Computed properties of ZrTiMoN3 (Pm)

The starting structure is that of TiN (Fm-3m), with 1/3 of the Ti replaced by Mo and 1/3 of the Ti replaced by Zr in one ordered arrangement.

VASP relaxed the cell in r2SCAN, with PBE PAW potentials (N, Ti_sv, Zr_sv, Mo_sv), a 520 eV cutoff, Gaussian smearing of 0.1 eV. A copy was also relaxed with PBE (GPAW) and the machine-learned potential MACE-MPA-0.

Computing times, on virtual CPUs of a shared server
Method | k-points | One run
r2SCAN (VASP) | 6×10×4 | not given
r2SCAN (GPAW) | 6×10×4 | 26 min on 8 CPUs
PBE (GPAW) | 6×10×4 | 7.4 min on 8 CPUs
rSCAN (VASP) | 6×10×4 | not given
MACE-MPA-0 | n/a | under 1 s on 1 CPU
One run is the wall time to compute the 12-atom cell from scratch, at fixed geometry with those k-points, plus any analysis of its bands, orbitals and charges, which differs between methods.

The density of states is a broadened average over interpolated bands, and can be 20% or more from the value at the Fermi level itself.

The crystal is monoclinic (Pm). Its primitive cell in POSCAR format:
ZrTiMoN3
1.0
5.4605 0 -0.0369
0 3.0694 0
-0.0523 0 7.6251
N Ti Zr Mo
6 2 2 2
Direct
0.3153 0 0.8425
0.8363 0.5 0.8388
0.9814 0 0.4953
0.1957 0.5 0.1845
0.5 0.5 0.4986
0.6472 0 0.1526
0.5082 0.5 0.9724
0.3858 0 0.3239
0.999 0 0.025
0.1583 0.5 0.6561
0.6492 0 0.686
0.8235 0.5 0.3242

Method | Formation energy (eV/atom) | Volume per atom (Å³) | Bulk modulus (GPa) | Density of states within 0.4 eV of E_F (states/eV per atom)
r2SCAN | −1.426 | 10.65 | n/a | 0.32
PBE | −1.212 | 10.64 | n/a | 0.37
MACE-MPA-0 | −1.244 | 10.80 | 247 | n/a

It has no band gap in r2SCAN, and the states at the Fermi level are mainly Mo d and Ti d.

At 0 K, MACE-MPA-0 finds no imaginary vibration in a supercell of 48 atoms.